Relaxed structures: CoCl3

The crystal structure of CoCl3 was changed from C2/m to P-31m or R-3. The composition was held, and the atoms and the lattice relaxed within each structure's symmetry.

CoCl3 (C2/m), relaxed in LDA (Quantum ESPRESSO):
{"group": "C2/m", "cell": {"a": 5.609, "b": 9.712, "c": 5.712, "beta": 107.45}, "sites": [["Cl", "4i", 0.2142, 0, 0.2276], ["Cl", "8j", 0.2461, 0.3228, 0.2259], ["Co", "4g", 0, 0.1666, 0]]}

CoCl3 (P-31m), relaxed in r2SCAN+rVV10 (VASP):
{"group": "P-31m", "cell": {"a": 5.707, "c": 5.71}, "sites": [["Cl", "6k", 0, 0.354, 0.2212], ["Co", "2c", "1/3", "2/3", 0]]}

CoCl3 (P-31m), relaxed in rev-vdW-DF2 (VASP):
{"group": "P-31m", "cell": {"a": 5.717, "c": 5.691}, "sites": [["Cl", "6k", 0, 0.3536, 0.2214], ["Co", "2c", "1/3", "2/3", 0]]}

CoCl3 (P-31m), relaxed in LDA (Quantum ESPRESSO):
{"group": "P-31m", "cell": {"a": 5.602, "c": 5.608}, "sites": [["Cl", "6k", 0, 0.3538, 0.2199], ["Co", "2c", "1/3", "2/3", 0]]}

CoCl3 (R-3), relaxed in r2SCAN+rVV10 (VASP):
{"group": "R-3", "cell": {"a": 5.713, "c": 16.804}, "sites": [["Cl", "18f", 0.0009, 0.6459, 0.4248], ["Co", "6c", 0, 0, 0.1664]]}

CoCl3 (R-3), relaxed in rev-vdW-DF2 (VASP):
{"group": "R-3", "cell": {"a": 5.723, "c": 16.701}, "sites": [["Cl", "18f", 0.0011, 0.3546, 0.4245], ["Co", "6c", 0, 0, 0.1664]]}

CoCl3 (R-3), relaxed in LDA (Quantum ESPRESSO):
{"group": "R-3", "cell": {"a": 5.61, "c": 16.288}, "sites": [["Cl", "18f", 0.0012, 0.3549, 0.4243], ["Co", "6c", 0, 0, 0.1663]]}
